Cu5Cd2Al (I4/mmm)

Cu5Cd2Al was derived from Cu5Zn2Al (I4/mmm) by replacing Zn by Cd.

Method
r2SCAN: meta-GGA DFT, gave the structure
PBEsol: plane-wave DFT, relaxed for itself
MACE-MPA-0: machine-learned potential, relaxed for itself

Computing times, on virtual CPUs of a shared AMD EPYC server
Method | k-points | One run
r2SCAN | 10×10×10 | 90 s on 1 CPU
PBEsol | 10×10×10 | 61 s on 1 CPU
r2SCAN+SOC | 10×10×10 | 2.3 min on 2 CPUs
MACE-MPA-0 | n/a | under 1 s on 1 CPU
One run is the wall time to compute the 8-atom cell from scratch, at fixed geometry with those k-points, plus any analysis of its bands, orbitals and charges, which differs between methods.

The density of states is a broadened average over interpolated bands, and can be 20% or more from the value at the Fermi level itself.

Structure
data_Cu5Cd2Al
_symmetry_space_group_name_H-M 'I4/mmm'
_symmetry_Int_Tables_number 139
_cell_length_a 4.155
_cell_length_b 4.155
_cell_length_c 12.875
_cell_angle_alpha 90
_cell_angle_beta 90
_cell_angle_gamma 90
loop_
_atom_site_label
_atom_site_fract_x
_atom_site_fract_y
_atom_site_fract_z
Al1 0 0 0.5
Cu1 0 0 0
Cu2 0 0.5 0.1074
Cd1 0 0 0.2473

Properties
Formation energy (eV/atom): r2SCAN gives −0.053, PBEsol gives −0.058, MACE-MPA-0 gives −0.042
Volume per atom (Å³): r2SCAN gives 13.89, PBEsol gives 13.67, MACE-MPA-0 gives 14.35
Bulk modulus (GPa): r2SCAN gives 120, PBEsol gives 125, MACE-MPA-0 gives 106
Density of states at E_F (states/eV per atom): r2SCAN gives 0.23, PBEsol gives 0.24
Shear modulus (GPa): r2SCAN gives 45, PBEsol gives 44, MACE-MPA-0 gives 37
Debye temperature from elasticity (K): r2SCAN gives 318, PBEsol gives 316, MACE-MPA-0 gives 292
Highest phonon at Γ (cm⁻¹): PBEsol gives 305, MACE-MPA-0 gives 285

It has no band gap in r2SCAN.

Stability
At 0 K, PBEsol finds a vibration that is very soft or unstable.